Computed properties of Hf2ZrGeSe8 (Cmmm)

Hf2ZrGeSe8 was derived from Hf2TiGeO8 (Cmmm; itself made from TiO2 by substitution) by replacing Ti by Zr, then replacing O by Se.

VASP relaxed the cell in r2SCAN, with PBE PAW potentials (Ge_d, Se, Zr_sv, Hf_pv), a 520 eV cutoff, Gaussian smearing of 0.1 eV. That geometry also served for rMGGAC (VASP). A copy was also relaxed with PBEsol (VASP) and the machine-learned potential SevenNet-l3i5.

Computing times, on virtual CPUs of a shared Intel Xeon server
Method | k-points | One run
r2SCAN (VASP) | 6×6×4 | not given
r2SCAN (GPAW) | 6×6×4 | 8.1 min on 8 CPUs
PBEsol (VASP) | 6×6×4 | not given
rMGGAC (VASP) | 6×6×4 | not given
rSCAN (VASP) | 6×6×4 | not given
M06-SX (VASP) | 3×3×2 | not given
HSE06 (VASP) | 3×3×2 | not given
SevenNet-l3i5 | n/a | under 1 s on 1 CPU
One run is the wall time to compute the 12-atom cell from scratch, at fixed geometry with those k-points, plus any analysis of its bands, orbitals and charges, which differs between methods.

A machine-learned potential finds that this structure, once disturbed, distorts and gains at least 13 meV per atom. rMGGAC is the meta-GGA MGGAC with a revised correlation, which also depends on the kinetic energy density. The density of states is a broadened average over interpolated bands, and can be 20% or more from the value at the Fermi level itself.

Formation energy (eV/atom): r2SCAN gives −1.029, PBEsol gives −0.857, SevenNet-l3i5 gives −0.899
Volume per atom (Å³): r2SCAN gives 25.73, PBEsol gives 25.21, SevenNet-l3i5 gives 26.56
Density of states within 0.4 eV of E_F (states/eV per atom): r2SCAN gives 0.37, PBEsol gives 0.43, rMGGAC gives 0.29

It has no band gap in r2SCAN, and the states at the Fermi level are mainly Se p.

At 0 K, SevenNet-l3i5 finds a vibration that is very soft or unstable.

data_Hf2ZrGeSe8
_symmetry_space_group_name_H-M 'Cmmm'
_symmetry_Int_Tables_number 65
_cell_length_a 8.838
_cell_length_b 8.992
_cell_length_c 7.77
_cell_angle_alpha 90
_cell_angle_beta 90
_cell_angle_gamma 90
loop_
_atom_site_label
_atom_site_fract_x
_atom_site_fract_y
_atom_site_fract_z
Se1 0 0.3045 0
Se2 0.1971 0 0.2521
Se3 0 0.3011 0.5
Zr1 0 0 0
Ge1 0 0 0.5
Hf1 0 0.5 0.2562